Relaxed structures from a DFT study of Br on Se's site in WSe2 (P63/mmc)

They can include metastable forms and reference structures, such as a clean host or a free molecule. Learned potentials proposed many of the starting structures, and made any amorphous part.

A periodic cell (BrSe35W18, charge +1), relaxed in r2SCAN+rVV10:
54
Lattice="9.9001 0 0 4.95 8.5737 0 0 0 13.1509" pbc="T T T"
Se 1.655 0.951 1.628
Se 4.954 0.952 1.629
Se 8.253 0.951 1.628
Se 3.304 3.81 1.628
Se 6.603 3.81 1.628
Se 9.904 3.811 1.628
Se 4.954 6.667 1.628
Se 8.254 6.668 1.629
Se 11.554 6.668 1.629
W 3.298 1.899 3.287
W 6.597 1.899 3.287
W 9.897 1.898 3.285
W 4.947 4.756 3.288
W 8.246 4.756 3.287
W 11.548 4.756 3.287
W 6.597 7.613 3.287
W 9.897 7.614 3.288
W 13.198 7.613 3.287
Se 1.655 0.951 4.942
Se 4.954 0.952 4.946
Se 8.254 0.951 4.943
Se 3.305 3.809 4.946
Se 6.604 3.809 4.946
Se 9.904 3.81 4.943
Se 4.955 6.667 4.946
Se 8.254 6.667 4.946
Se 11.555 6.667 4.946
Se 3.308 1.901 8.199
Se 6.588 1.902 8.2
Br 9.897 1.899 8.164
Se 4.949 4.759 8.213
Se 8.242 4.769 8.191
Se 11.553 4.767 8.197
Se 6.604 7.606 8.192
Se 9.898 7.617 8.195
Se 13.193 7.606 8.198
W 1.676 0.939 9.861
W 8.233 0.939 9.862
W 4.953 0.953 9.858
W 3.293 3.806 9.867
W 6.62 3.806 9.865
W 9.903 3.837 9.861
W 4.957 6.685 9.865
W 8.256 6.669 9.859
W 11.553 6.668 9.858
Se 3.295 1.892 11.529
Se 6.6 1.892 11.527
Se 9.898 1.899 11.496
Se 4.951 4.76 11.518
Se 8.258 4.763 11.53
Se 11.539 4.76 11.529
Se 6.608 7.62 11.53
Se 9.898 7.615 11.524
Se 13.191 7.62 11.528

A periodic cell (BrSe35W18, charge -1), relaxed in r2SCAN+rVV10:
54
Lattice="9.9001 0 0 4.95 8.5737 0 0 0 13.1509" pbc="T T T"
Se 4.954 0.948 1.633
Se 1.655 0.954 1.625
Se 8.251 0.951 1.628
Se 3.3 3.807 1.631
Se 6.601 3.807 1.632
Se 9.905 3.808 1.632
Se 4.95 6.663 1.636
Se 8.247 6.665 1.635
Se 11.548 6.667 1.629
W 3.295 1.898 3.293
W 6.597 1.897 3.295
W 9.901 1.896 3.291
W 4.944 4.748 3.296
W 8.245 4.75 3.292
W 11.547 4.759 3.295
W 6.591 7.622 3.292
W 9.894 7.611 3.296
W 13.191 7.615 3.292
Se 4.952 0.949 4.96
Se 8.252 0.949 4.954
Se 1.655 0.953 4.955
Se 3.298 3.807 4.961
Se 6.603 3.805 4.958
Se 9.907 3.808 4.956
Se 4.95 6.665 4.955
Se 8.245 6.665 4.953
Se 11.552 6.669 4.959
Br 10.027 1.975 7.961
Se 6.606 1.842 8.196
Se 3.307 1.898 8.216
Se 8.214 4.756 8.205
Se 11.549 4.762 8.211
Se 6.583 7.598 8.204
Se 9.893 7.613 8.212
Se 13.146 7.645 8.197
Se 4.973 4.773 8.282
W 1.625 0.949 9.84
W 9.888 3.787 9.838
W 4.953 0.947 9.882
W 6.651 3.693 9.891
W 3.281 3.798 9.879
W 8.253 6.674 9.865
W 11.543 6.662 9.882
W 4.884 6.772 9.891
W 8.156 0.892 9.963
Se 3.249 1.881 11.523
Se 9.865 1.879 11.502
Se 11.508 4.721 11.524
Se 4.971 4.775 11.489
Se 8.257 4.75 11.517
Se 6.596 7.632 11.523
Se 9.876 7.603 11.543
Se 6.543 1.858 11.624
Se 13.127 7.59 11.616

A periodic cell (BrSe35W18, charge -1, atomic moments summing to 1.7 μB), relaxed in r2SCAN+rVV10:
54
Lattice="9.9001 0 0 4.95 8.5737 0 0 0 13.1509" pbc="T T T"
Se 1.653 0.95 1.619
Se 4.954 0.949 1.623
Se 8.252 0.95 1.615
Se 3.299 3.81 1.617
Se 6.604 3.809 1.623
Se 9.905 3.809 1.623
Se 4.954 6.666 1.625
Se 8.251 6.667 1.62
Se 11.553 6.666 1.621
W 3.299 1.907 3.283
W 6.605 1.898 3.285
W 9.895 1.894 3.283
W 4.943 4.752 3.286
W 8.249 4.762 3.286
W 11.554 4.757 3.287
W 6.601 7.615 3.287
W 9.896 7.611 3.286
W 13.199 7.622 3.284
Se 1.656 0.953 4.947
Se 4.952 0.951 4.95
Se 6.605 3.808 4.949
Se 9.903 3.808 4.949
Se 8.252 0.951 4.952
Se 3.3 3.808 4.955
Se 4.952 6.665 4.951
Se 8.252 6.667 4.953
Se 11.554 6.668 4.952
Br 9.911 1.903 8.078
Se 3.307 1.9 8.201
Se 6.601 1.885 8.194
Se 4.963 4.77 8.233
Se 8.223 4.78 8.157
Se 11.55 4.757 8.209
Se 6.606 7.593 8.168
Se 9.895 7.613 8.213
Se 13.182 7.611 8.178
W 1.714 0.879 9.875
W 8.215 0.905 9.874
W 4.954 0.964 9.864
W 3.303 3.799 9.866
W 6.653 3.791 9.867
W 9.845 3.915 9.881
W 8.228 6.648 9.866
W 4.945 6.726 9.867
W 11.565 6.66 9.865
Se 3.303 1.903 11.538
Se 6.606 1.885 11.543
Se 9.913 1.917 11.461
Se 4.963 4.77 11.505
Se 11.553 4.754 11.535
Se 9.897 7.615 11.523
Se 8.232 4.786 11.57
Se 6.613 7.604 11.558
Se 13.182 7.62 11.555

A periodic cell (BrSe35W18, atomic moments summing to 0.9 μB), relaxed in r2SCAN+rVV10:
54
Lattice="9.9001 0 0 4.95 8.5737 0 0 0 13.1509" pbc="T T T"
Se 1.656 0.95 1.623
Se 4.954 0.949 1.627
Se 8.253 0.952 1.62
Se 3.303 3.81 1.623
Se 6.605 3.809 1.625
Se 9.904 3.81 1.628
Se 4.952 6.666 1.629
Se 8.252 6.667 1.625
Se 11.555 6.666 1.625
W 3.296 1.903 3.285
W 6.602 1.898 3.286
W 9.896 1.893 3.283
W 4.947 4.749 3.287
W 8.245 4.758 3.287
W 11.552 4.758 3.286
W 6.599 7.614 3.287
W 9.897 7.609 3.286
W 13.195 7.621 3.285
Se 1.657 0.951 4.943
Se 4.953 0.951 4.946
Se 8.254 0.953 4.946
Se 3.303 3.809 4.949
Se 6.606 3.807 4.948
Se 9.906 3.808 4.944
Se 4.952 6.666 4.946
Se 8.253 6.667 4.948
Se 11.557 6.668 4.948
Br 9.884 1.924 8.118
Se 3.298 1.895 8.201
Se 6.59 1.89 8.19
Se 4.954 4.768 8.233
Se 8.235 4.769 8.181
Se 11.566 4.769 8.193
Se 6.615 7.611 8.188
Se 9.892 7.614 8.205
Se 13.182 7.616 8.187
W 1.69 0.922 9.879
W 8.208 0.929 9.871
W 4.953 0.959 9.862
W 3.29 3.794 9.867
W 6.636 3.782 9.867
W 9.905 3.857 9.854
W 4.953 6.723 9.866
W 8.248 6.655 9.866
W 11.561 6.666 9.86
Se 3.296 1.892 11.542
Se 6.597 1.887 11.546
Se 9.895 1.904 11.482
Se 4.957 4.77 11.501
Se 8.258 4.759 11.538
Se 11.547 4.761 11.53
Se 6.62 7.614 11.545
Se 9.895 7.613 11.524
Se 13.182 7.622 11.542

A periodic cell (BrSe35W18, charge -1, atomic moments summing to 1.7 μB), relaxed in r2SCAN+rVV10:
54
Lattice="9.9001 0 0 4.95 8.5737 0 0 0 13.1509" pbc="T T T"
Se 1.641 0.962 1.577
Se 4.941 0.959 1.587
Se 8.24 0.961 1.58
Se 3.292 3.818 1.585
Se 6.59 3.816 1.583
Se 9.892 3.815 1.584
Se 4.937 6.673 1.59
Se 8.236 6.673 1.591
Se 11.539 6.674 1.584
W 3.279 1.911 3.246
W 6.588 1.911 3.248
W 9.888 1.903 3.246
W 8.232 4.757 3.248
W 11.538 4.767 3.246
W 6.58 7.634 3.247
W 9.886 7.618 3.249
W 13.178 7.628 3.247
W 4.937 4.758 3.251
Se 1.641 0.963 4.912
Se 4.939 0.96 4.909
Se 8.24 0.961 4.913
Se 3.289 3.818 4.916
Se 6.592 3.814 4.917
Se 9.895 3.816 4.911
Se 4.94 6.678 4.909
Se 8.236 6.675 4.907
Se 11.541 6.675 4.913
Br 9.862 1.849 7.974
Se 6.556 1.87 8.14
Se 3.273 1.876 8.167
Se 4.931 4.731 8.187
Se 8.232 4.725 8.168
Se 11.522 4.728 8.165
Se 6.583 7.597 8.159
Se 9.876 7.583 8.157
Se 13.159 7.595 8.167
W 1.615 0.931 9.838
W 4.938 0.912 9.823
W 8.195 0.951 9.836
W 6.595 3.745 9.829
W 9.89 3.72 9.829
W 3.269 3.78 9.832
W 11.521 6.644 9.829
W 4.937 6.674 9.827
W 8.236 6.657 9.83
Se 9.86 1.846 11.51
Se 3.266 1.861 11.491
Se 6.561 1.863 11.516
Se 4.934 4.739 11.475
Se 8.25 4.721 11.475
Se 11.499 4.72 11.485
Se 6.586 7.604 11.493
Se 9.876 7.586 11.496
Se 13.162 7.607 11.489

A periodic cell (BrSe75W38, charge +1), relaxed in r2SCAN+rVV10:
114
Lattice="-11.5501 -8.5737 0 -13.2001 5.7158 0 -6.6001 0 -13.1509" pbc="T T T"
Se -16.5 -7.622 -11.531
Se -24.751 -4.763 -11.531
Se -21.451 -4.763 -11.531
Se -18.15 -4.762 -11.531
Se -14.85 -4.763 -11.531
Se -26.4 -1.905 -11.531
Se -23.101 -1.905 -11.53
Se -19.801 -1.905 -11.531
Se -16.501 -1.905 -11.53
Se -13.201 -1.906 -11.53
Se -9.901 -1.906 -11.53
Se -24.751 0.952 -11.53
Se -21.451 0.952 -11.531
Se -18.151 0.952 -11.53
Se -14.851 0.952 -11.531
Se -11.552 0.952 -11.531
Se -8.251 0.951 -11.531
Se -19.801 3.809 -11.531
Se -16.501 3.81 -11.53
W -18.15 -6.668 -9.869
W -14.849 -6.667 -9.866
W -26.4 -3.81 -9.866
W -23.101 -3.81 -9.866
W -19.801 -3.81 -9.867
W -16.498 -3.809 -9.866
W -13.199 -3.81 -9.866
W -24.75 -0.952 -9.866
W -21.45 -0.952 -9.866
W -18.15 -0.952 -9.866
W -14.849 -0.952 -9.866
W -11.55 -0.952 -9.866
W -8.25 -0.953 -9.866
W -23.1 1.906 -9.866
W -19.8 1.905 -9.866
W -16.5 1.905 -9.866
W -13.2 1.906 -9.866
W -9.901 1.907 -9.867
W -18.15 4.763 -9.866
Se -16.5 -7.621 -8.205
Se -21.452 -4.763 -8.203
Se -18.151 -4.763 -8.205
Se -14.849 -4.763 -8.202
Se -11.55 -4.764 -8.201
Se -26.4 -1.905 -8.202
Se -23.101 -1.905 -8.202
Se -19.801 -1.905 -8.202
Se -16.5 -1.905 -8.202
Se -13.2 -1.905 -8.202
Se -9.901 -1.906 -8.202
Se -21.451 0.952 -8.201
Se -18.15 0.952 -8.202
Se -14.85 0.953 -8.202
Se -11.551 0.953 -8.202
Se -8.251 0.952 -8.205
Se -19.801 3.809 -8.202
Se -16.5 3.81 -8.202
Se -13.201 3.811 -8.202
Br -18.152 -6.67 -5.012
Se -14.835 -6.672 -4.959
Se -11.545 -6.672 -4.954
Se -23.094 -3.814 -4.952
Se -19.807 -3.796 -4.959
Se -16.496 -3.796 -4.96
Se -13.208 -3.816 -4.951
Se -9.908 -3.814 -4.954
Se -11.561 -0.958 -4.956
Se -8.263 -0.965 -4.959
Se -4.942 -0.964 -4.959
Se -21.452 -0.945 -4.954
Se -18.152 -0.942 -4.957
Se -14.852 -0.949 -4.955
Se -19.803 1.913 -4.952
Se -16.498 1.905 -4.955
Se -13.204 1.903 -4.955
Se -9.917 1.902 -4.96
Se -14.842 4.758 -4.956
W -13.197 -7.626 -3.291
W -21.437 -4.772 -3.289
W -14.867 -4.772 -3.289
W -11.557 -4.769 -3.287
W -8.254 -4.759 -3.288
W -18.152 -4.739 -3.292
W -23.096 -1.908 -3.288
W -19.801 -1.901 -3.291
W -16.505 -1.902 -3.292
W -13.209 -1.91 -3.288
W -9.908 -1.908 -3.291
W -6.603 -1.89 -3.289
W -11.555 0.948 -3.291
W -8.274 0.939 -3.292
W -4.93 0.94 -3.291
W -18.152 0.959 -3.288
W -14.852 0.952 -3.287
W -16.498 3.81 -3.291
W -13.196 3.805 -3.288
Se -6.601 1.905 -1.655
Se -14.849 -6.679 -1.621
Se -11.548 -6.673 -1.622
Se -23.092 -3.815 -1.625
Se -19.793 -3.804 -1.622
Se -16.51 -3.805 -1.621
Se -13.209 -3.816 -1.625
Se -9.907 -3.811 -1.622
Se -6.602 -3.801 -1.625
Se -14.855 -0.952 -1.621
Se -11.557 -0.957 -1.622
Se -21.448 -0.948 -1.622
Se -18.152 -0.945 -1.623
Se -8.26 -0.948 -1.622
Se -4.943 -0.948 -1.622
Se -16.499 1.908 -1.621
Se -13.2 1.902 -1.621
Se -9.902 1.895 -1.621
Se -14.845 4.76 -1.623

A periodic cell (BrSe75W38, charge -1, atomic moments summing to 1.7 μB), relaxed in r2SCAN+rVV10:
114
Lattice="-11.5501 -8.5737 0 -13.2001 5.7158 0 -6.6001 0 -13.1509" pbc="T T T"
Se -16.499 -7.622 -11.53
Se -24.751 -4.764 -11.529
Se -21.451 -4.763 -11.529
Se -18.15 -4.761 -11.532
Se -14.851 -4.761 -11.529
Se -26.401 -1.905 -11.528
Se -23.102 -1.905 -11.528
Se -19.801 -1.906 -11.529
Se -16.5 -1.904 -11.529
Se -13.201 -1.904 -11.527
Se -9.901 -1.904 -11.528
Se -24.751 0.953 -11.528
Se -21.451 0.952 -11.528
Se -18.15 0.951 -11.528
Se -14.85 0.953 -11.529
Se -11.552 0.955 -11.531
Se -8.252 0.952 -11.533
Se -19.802 3.81 -11.53
Se -16.501 3.81 -11.529
W -18.151 -6.667 -9.867
W -14.851 -6.664 -9.862
W -26.401 -3.811 -9.862
W -23.101 -3.809 -9.862
W -19.8 -3.809 -9.862
W -16.5 -3.808 -9.862
W -13.2 -3.809 -9.86
W -21.45 -0.951 -9.862
W -18.149 -0.953 -9.861
W -24.751 -0.95 -9.861
W -14.85 -0.95 -9.861
W -11.551 -0.947 -9.862
W -8.249 -0.948 -9.863
W -23.1 1.907 -9.862
W -19.8 1.907 -9.862
W -16.5 1.908 -9.862
W -13.2 1.907 -9.86
W -9.9 1.906 -9.864
W -18.151 4.763 -9.863
Se -16.502 -7.621 -8.199
Se -21.452 -4.764 -8.196
Se -18.151 -4.764 -8.198
Se -14.852 -4.763 -8.194
Se -11.55 -4.763 -8.194
Se -26.402 -1.906 -8.195
Se -23.101 -1.905 -8.195
Se -19.802 -1.905 -8.194
Se -16.501 -1.906 -8.193
Se -13.2 -1.904 -8.194
Se -9.902 -1.904 -8.196
Se -21.451 0.953 -8.196
Se -18.151 0.952 -8.194
Se -14.852 0.952 -8.193
Se -11.551 0.954 -8.193
Se -8.252 0.953 -8.198
Se -19.803 3.811 -8.195
Se -16.502 3.811 -8.195
Se -13.201 3.811 -8.193
Br -18.142 -6.672 -5.088
Se -14.839 -6.676 -4.953
Se -11.55 -6.673 -4.952
Se -19.82 -3.789 -4.989
Se -9.906 -3.813 -4.95
Se -8.261 -0.965 -4.972
Se -4.941 -0.976 -4.982
Se -13.201 1.902 -4.952
Se -9.904 1.898 -4.956
Se -23.091 -3.819 -4.937
Se -16.507 -3.801 -4.948
Se -13.206 -3.815 -4.948
Se -21.453 -0.951 -4.95
Se -14.855 -0.954 -4.95
Se -11.554 -0.955 -4.948
Se -18.156 -0.95 -4.949
Se -19.806 1.918 -4.937
Se -16.501 1.899 -4.949
Se -14.848 4.76 -4.949
W -13.202 -7.623 -3.284
W -21.414 -4.766 -3.284
W -14.861 -4.775 -3.285
W -11.555 -4.769 -3.283
W -8.261 -4.766 -3.283
W -18.204 -4.672 -3.269
W -23.103 -1.902 -3.282
W -19.809 -1.921 -3.284
W -16.507 -1.909 -3.282
W -13.209 -1.911 -3.284
W -9.895 -1.905 -3.287
W -6.601 -1.87 -3.287
W -14.848 0.948 -3.282
W -8.284 0.906 -3.285
W -4.904 0.884 -3.282
W -18.15 0.953 -3.283
W -11.549 0.953 -3.284
W -16.513 3.807 -3.287
W -13.204 3.796 -3.283
Se -6.591 1.918 -1.685
Se -14.851 -6.674 -1.615
Se -11.553 -6.673 -1.613
Se -23.092 -3.82 -1.629
Se -19.816 -3.787 -1.578
Se -16.504 -3.807 -1.611
Se -13.208 -3.816 -1.62
Se -9.906 -3.811 -1.617
Se -6.606 -3.795 -1.63
Se -21.452 -0.951 -1.616
Se -18.157 -0.952 -1.615
Se -14.855 -0.955 -1.615
Se -11.553 -0.955 -1.621
Se -8.262 -0.95 -1.604
Se -4.939 -0.962 -1.595
Se -16.5 1.903 -1.619
Se -13.199 1.902 -1.614
Se -9.894 1.895 -1.614
Se -14.852 4.761 -1.619

A periodic cell (BrSe75W38, atomic moments summing to 0.8 μB), relaxed in r2SCAN+rVV10:
114
Lattice="-11.5501 -8.5737 0 -13.2001 5.7158 0 -6.6001 0 -13.1509" pbc="T T T"
Se -16.497 -7.622 -11.532
Se -24.749 -4.764 -11.53
Se -21.449 -4.763 -11.531
Se -18.149 -4.762 -11.531
Se -14.848 -4.762 -11.531
Se -26.399 -1.906 -11.53
Se -23.099 -1.905 -11.529
Se -19.8 -1.905 -11.53
Se -16.498 -1.904 -11.529
Se -13.198 -1.904 -11.529
Se -9.899 -1.905 -11.53
Se -24.749 0.953 -11.53
Se -21.449 0.952 -11.529
Se -18.148 0.952 -11.53
Se -14.847 0.953 -11.529
Se -11.55 0.954 -11.531
Se -8.25 0.953 -11.533
Se -19.8 3.81 -11.531
Se -16.498 3.81 -11.53
W -18.149 -6.668 -9.869
W -14.848 -6.665 -9.865
W -26.398 -3.81 -9.864
W -23.099 -3.81 -9.864
W -19.8 -3.809 -9.865
W -16.496 -3.809 -9.864
W -13.197 -3.809 -9.864
W -24.749 -0.95 -9.864
W -21.448 -0.951 -9.864
W -18.149 -0.952 -9.864
W -14.847 -0.95 -9.863
W -8.248 -0.95 -9.866
W -11.548 -0.949 -9.864
W -23.098 1.907 -9.864
W -19.798 1.906 -9.864
W -16.497 1.907 -9.865
W -13.197 1.907 -9.863
W -9.899 1.907 -9.866
W -18.148 4.763 -9.866
Se -16.499 -7.622 -8.203
Se -21.45 -4.764 -8.2
Se -18.149 -4.764 -8.202
Se -14.848 -4.763 -8.199
Se -11.549 -4.763 -8.198
Se -26.399 -1.905 -8.198
Se -23.099 -1.905 -8.199
Se -19.8 -1.905 -8.198
Se -16.498 -1.905 -8.199
Se -13.198 -1.905 -8.198
Se -9.9 -1.905 -8.199
Se -21.449 0.953 -8.199
Se -18.148 0.953 -8.198
Se -14.849 0.953 -8.197
Se -11.55 0.953 -8.196
Se -8.25 0.953 -8.203
Se -19.8 3.811 -8.199
Se -16.499 3.811 -8.199
Se -13.199 3.811 -8.197
Br -18.154 -6.655 -5.049
Se -14.839 -6.669 -4.959
Se -11.547 -6.669 -4.952
Se -19.809 -3.798 -4.961
Se -16.487 -3.796 -4.964
Se -9.903 -3.811 -4.951
Se -11.557 -0.955 -4.952
Se -8.264 -0.957 -4.959
Se -4.933 -0.958 -4.96
Se -21.45 -0.948 -4.955
Se -18.153 -0.945 -4.955
Se -14.85 -0.947 -4.955
Se -16.499 1.905 -4.951
Se -13.202 1.907 -4.953
Se -9.913 1.902 -4.964
Se -23.092 -3.813 -4.948
Se -13.203 -3.814 -4.949
Se -19.803 1.923 -4.939
Se -14.844 4.763 -4.95
W -13.2 -7.619 -3.286
W -21.438 -4.777 -3.288
W -14.862 -4.77 -3.288
W -11.552 -4.768 -3.284
W -8.256 -4.767 -3.284
W -18.147 -4.727 -3.297
W -23.098 -1.903 -3.285
W -19.804 -1.907 -3.289
W -16.501 -1.906 -3.291
W -13.209 -1.907 -3.286
W -9.904 -1.905 -3.286
W -6.599 -1.872 -3.285
W -8.298 0.933 -3.279
W -4.908 0.93 -3.277
W -18.147 0.953 -3.285
W -14.85 0.952 -3.284
W -11.55 0.953 -3.287
W -16.498 3.809 -3.286
W -13.195 3.804 -3.285
Se -6.601 1.904 -1.664
Se -14.849 -6.673 -1.61
Se -11.548 -6.67 -1.616
Se -23.089 -3.814 -1.622
Se -19.792 -3.809 -1.619
Se -16.508 -3.806 -1.619
Se -13.205 -3.813 -1.621
Se -9.902 -3.809 -1.618
Se -6.602 -3.794 -1.63
Se -21.446 -0.953 -1.616
Se -18.153 -0.952 -1.622
Se -14.855 -0.952 -1.618
Se -11.556 -0.954 -1.619
Se -4.935 -0.951 -1.609
Se -8.264 -0.948 -1.612
Se -16.5 1.906 -1.619
Se -13.2 1.905 -1.617
Se -9.903 1.897 -1.609
Se -14.846 4.765 -1.619

A periodic cell (BrSe35W18, charge +1), relaxed in HSE06:
54
Lattice="9.9001 0 0 4.95 8.5737 0 0 0 13.1509" pbc="T T T"
Se 1.654 0.951 1.637
Se 4.953 0.951 1.638
Se 8.252 0.951 1.637
Se 3.303 3.809 1.637
Se 6.602 3.809 1.637
Se 9.903 3.81 1.637
Se 4.953 6.667 1.637
Se 8.253 6.667 1.638
Se 11.553 6.667 1.638
W 3.299 1.899 3.287
W 6.597 1.9 3.287
W 9.898 1.899 3.284
W 4.948 4.756 3.288
W 8.247 4.756 3.287
W 11.549 4.756 3.287
W 6.598 7.613 3.287
W 9.898 7.614 3.288
W 13.198 7.613 3.287
Se 1.653 0.951 4.933
Se 4.953 0.951 4.936
Se 8.253 0.951 4.933
Se 3.304 3.809 4.937
Se 6.603 3.809 4.937
Se 9.903 3.809 4.934
Se 4.954 6.666 4.937
Se 8.253 6.666 4.937
Se 11.553 6.666 4.937
Se 3.309 1.902 8.209
Se 6.589 1.902 8.21
Br 9.898 1.9 8.173
Se 4.95 4.76 8.223
Se 8.243 4.77 8.201
Se 11.554 4.768 8.207
Se 6.605 7.606 8.201
Se 9.899 7.618 8.204
Se 13.194 7.606 8.208
W 1.675 0.938 9.861
W 8.232 0.939 9.862
W 4.953 0.952 9.858
W 3.292 3.805 9.867
W 6.619 3.806 9.865
W 9.902 3.836 9.861
W 4.957 6.685 9.865
W 8.255 6.669 9.859
W 11.552 6.668 9.858
Se 3.296 1.893 11.519
Se 6.601 1.893 11.518
Se 9.899 1.9 11.487
Se 4.952 4.761 11.509
Se 8.259 4.764 11.521
Se 11.54 4.76 11.52
Se 6.609 7.621 11.52
Se 9.899 7.616 11.515
Se 13.192 7.621 11.518

A periodic cell (BrSe35W18, net moment 1 μB), relaxed in HSE06:
54
Lattice="9.9001 0 0 4.95 8.5737 0 0 0 13.1509" pbc="T T T"
Se 1.653 0.95 1.633
Se 4.953 0.951 1.633
Se 8.254 0.95 1.634
Se 3.305 3.809 1.634
Se 6.602 3.81 1.634
Se 9.904 3.809 1.633
Se 4.954 6.666 1.633
Se 8.255 6.666 1.635
Se 11.553 6.666 1.634
W 3.298 1.898 3.284
W 6.597 1.899 3.284
W 9.899 1.899 3.283
W 4.949 4.757 3.285
W 8.248 4.755 3.285
W 11.55 4.756 3.284
W 6.599 7.613 3.284
W 9.899 7.615 3.285
W 13.199 7.612 3.284
Se 1.653 0.949 4.933
Se 8.253 0.949 4.931
Se 4.953 0.951 4.935
Se 3.304 3.807 4.936
Se 6.602 3.808 4.936
Se 9.904 3.809 4.933
Se 4.954 6.666 4.936
Se 8.254 6.666 4.935
Se 11.553 6.666 4.935
Br 9.869 1.927 8.095
Se 3.295 1.906 8.214
Se 6.576 1.907 8.192
Se 4.956 4.759 8.225
Se 8.239 4.771 8.202
Se 11.561 4.775 8.209
Se 6.61 7.61 8.218
Se 9.892 7.622 8.224
Se 13.192 7.616 8.223
W 1.738 0.909 9.911
W 4.951 0.968 9.866
W 8.177 0.963 9.87
W 3.298 3.819 9.864
W 6.619 3.796 9.863
W 9.903 3.846 9.851
W 4.959 6.669 9.867
W 8.248 6.661 9.872
W 11.553 6.673 9.862
Se 3.315 1.909 11.541
Se 6.587 1.897 11.541
Se 9.908 1.883 11.464
Se 8.264 4.749 11.517
Se 4.958 4.757 11.509
Se 11.543 4.762 11.513
Se 6.607 7.582 11.542
Se 9.898 7.618 11.514
Se 13.197 7.617 11.513

A periodic cell (BrSe35W18, charge -1, net moment 2 μB), relaxed in HSE06:
54
Lattice="9.9001 0 0 4.95 8.5737 0 0 0 13.1509" pbc="T T T"
Se 1.653 0.95 1.632
Se 4.953 0.949 1.634
Se 8.253 0.951 1.628
Se 3.3 3.81 1.631
Se 6.603 3.808 1.635
Se 9.904 3.809 1.635
Se 4.952 6.666 1.637
Se 8.252 6.667 1.634
Se 11.553 6.666 1.634
W 3.297 1.904 3.283
W 6.602 1.896 3.284
W 9.895 1.895 3.282
W 4.944 4.752 3.286
W 8.247 4.76 3.285
W 11.551 4.756 3.286
W 6.599 7.614 3.286
W 9.896 7.612 3.286
W 13.196 7.621 3.284
Se 1.656 0.952 4.933
Se 4.952 0.951 4.936
Se 8.252 0.952 4.937
Se 3.301 3.808 4.94
Se 6.604 3.807 4.936
Se 9.903 3.808 4.934
Se 4.951 6.666 4.936
Se 8.252 6.667 4.938
Se 11.554 6.668 4.938
Br 9.913 1.901 8.083
Se 3.31 1.897 8.219
Se 6.602 1.887 8.212
Se 4.96 4.769 8.239
Se 8.22 4.782 8.174
Se 11.551 4.758 8.226
Se 6.605 7.591 8.182
Se 9.894 7.61 8.228
Se 13.184 7.608 8.192
W 1.717 0.871 9.877
W 8.217 0.899 9.875
W 4.959 0.958 9.866
W 3.314 3.803 9.865
W 6.64 3.802 9.866
W 9.842 3.931 9.887
W 4.948 6.714 9.866
W 8.228 6.652 9.868
W 11.567 6.664 9.867
Se 9.914 1.922 11.445
Se 3.307 1.903 11.521
Se 6.607 1.89 11.527
Se 4.961 4.77 11.497
Se 11.56 4.756 11.52
Se 6.609 7.602 11.547
Se 9.896 7.613 11.512
Se 13.186 7.617 11.543
Se 8.223 4.79 11.559

A periodic cell (BrSe35W18, net moment 1 μB), relaxed in HSE06:
54
Lattice="9.9001 0 0 4.95 8.5737 0 0 0 13.1509" pbc="T T T"
Se 1.654 0.951 1.634
Se 4.954 0.95 1.636
Se 8.254 0.951 1.634
Se 3.304 3.809 1.635
Se 6.603 3.809 1.635
Se 9.904 3.81 1.636
Se 4.953 6.666 1.636
Se 8.254 6.667 1.636
Se 11.553 6.666 1.636
W 3.298 1.9 3.284
W 6.599 1.898 3.285
W 9.898 1.898 3.283
W 4.948 4.755 3.286
W 8.247 4.756 3.285
W 11.55 4.756 3.286
W 6.598 7.614 3.285
W 9.898 7.613 3.286
W 13.197 7.615 3.285
Se 1.655 0.95 4.932
Se 4.953 0.951 4.936
Se 8.254 0.951 4.933
Se 3.304 3.809 4.937
Se 6.604 3.808 4.936
Se 9.904 3.809 4.933
Se 4.953 6.666 4.936
Se 8.253 6.666 4.936
Se 11.554 6.667 4.936
Br 9.926 1.921 8.1
Se 3.307 1.902 8.208
Se 6.59 1.887 8.195
Se 4.956 4.763 8.243
Se 8.237 4.772 8.199
Se 11.559 4.768 8.206
Se 6.611 7.604 8.199
Se 9.899 7.616 8.219
Se 13.18 7.623 8.207
W 1.696 0.927 9.863
W 8.174 0.926 9.894
W 4.955 0.962 9.863
W 3.286 3.8 9.866
W 6.635 3.776 9.866
W 9.904 3.848 9.852
W 4.951 6.714 9.867
W 8.251 6.667 9.864
W 11.56 6.662 9.865
Se 3.291 1.892 11.525
Se 9.888 1.89 11.465
Se 4.958 4.765 11.491
Se 8.256 4.763 11.518
Se 11.538 4.752 11.52
Se 6.612 7.614 11.525
Se 9.897 7.614 11.512
Se 13.181 7.609 11.541
Se 6.579 1.889 11.551

A periodic cell (BrSe35W18, charge -1), relaxed in HSE06:
54
Lattice="9.9001 0 0 4.95 8.5737 0 0 0 13.1509" pbc="T T T"
Se 4.951 0.948 1.643
Se 1.652 0.951 1.637
Se 8.251 0.95 1.639
Se 3.3 3.807 1.64
Se 6.599 3.807 1.641
Se 9.902 3.808 1.641
Se 4.949 6.663 1.643
Se 8.248 6.665 1.643
Se 11.547 6.665 1.641
W 3.295 1.899 3.292
W 6.597 1.897 3.294
W 9.9 1.897 3.291
W 4.944 4.751 3.295
W 8.245 4.753 3.292
W 11.547 4.757 3.294
W 6.594 7.617 3.291
W 9.895 7.612 3.295
W 13.193 7.615 3.292
Se 1.654 0.949 4.941
Se 4.95 0.949 4.948
Se 8.251 0.949 4.942
Se 3.299 3.806 4.949
Se 6.601 3.805 4.947
Se 9.903 3.809 4.942
Se 4.949 6.665 4.945
Se 8.246 6.664 4.944
Se 11.551 6.666 4.948
Br 10.034 1.981 7.952
Se 6.607 1.841 8.203
Se 3.31 1.9 8.227
Se 8.214 4.758 8.219
Se 11.554 4.765 8.222
Se 6.585 7.598 8.216
Se 9.894 7.613 8.227
Se 13.148 7.65 8.209
Se 4.975 4.773 8.296
W 1.63 0.95 9.84
W 9.891 3.792 9.838
W 4.952 0.947 9.884
W 6.653 3.685 9.896
W 3.282 3.798 9.879
W 8.25 6.672 9.867
W 11.544 6.661 9.884
W 4.881 6.776 9.894
W 8.143 0.891 9.97
Se 3.252 1.883 11.515
Se 9.86 1.878 11.489
Se 11.51 4.722 11.516
Se 4.971 4.773 11.481
Se 8.255 4.752 11.508
Se 6.597 7.631 11.513
Se 9.878 7.603 11.532
Se 6.541 1.854 11.619
Se 13.128 7.587 11.611
